Relaxed structures: Sn2Ge2P2IBr

Biaxial strain was applied to a sheet of Sn2Ge2P2IBr in its plane. Positive strain is tensile. Only the atoms relaxed in the strained cells.

A sheet of Sn2Ge2P2IBr, -1.5% biaxial strain in its plane, relaxed in PBEsol (GPAW):
8
Lattice="3.8163 0 0 0 4.4126 0 0 0 22.3815" pbc="T T F"
I 0 0.083 6.446
Sn 1.908 2.742 8.033
Ge 0 1.534 10.047
P 1.908 0.041 10.126
P 0 2.257 12.32
Ge 1.908 3.75 12.409
Sn 0 0.587 14.42
Br 1.908 2.243 15.723

A sheet of Sn2Ge2P2IBr, -0.75% biaxial strain in its plane, relaxed in PBEsol (GPAW):
8
Lattice="3.8453 0 0 0 4.4462 0 0 0 22.3815" pbc="T T F"
I 0 0.08 6.487
Sn 1.923 2.772 8.052
Ge 0 1.535 10.045
P 1.923 0.049 10.133
P 0 2.281 12.311
Ge 1.923 3.769 12.409
Sn 0 0.601 14.401
Br 1.923 2.252 15.688

A sheet of Sn2Ge2P2IBr, +0.75% biaxial strain in its plane, relaxed in PBEsol (GPAW):
8
Lattice="3.9034 0 0 0 4.5134 0 0 0 22.3815" pbc="T T F"
I 0 0.07 6.559
Sn 1.952 2.834 8.091
Ge 0 1.538 10.041
P 1.952 0.064 10.147
P 0 2.33 12.293
Ge 1.952 3.807 12.41
Sn 0 0.629 14.361
Br 1.952 2.267 15.623

A sheet of Sn2Ge2P2IBr, +1.5% biaxial strain in its plane, relaxed in PBEsol (GPAW):
8
Lattice="3.9325 0 0 0 4.547 0 0 0 22.3815" pbc="T T F"
I 0 0.062 6.592
Sn 1.966 2.866 8.111
Ge 0 1.541 10.039
P 1.966 0.073 10.153
P 0 2.356 12.285
Ge 1.966 3.827 12.41
Sn 0 0.645 14.341
Br 1.966 2.272 15.594
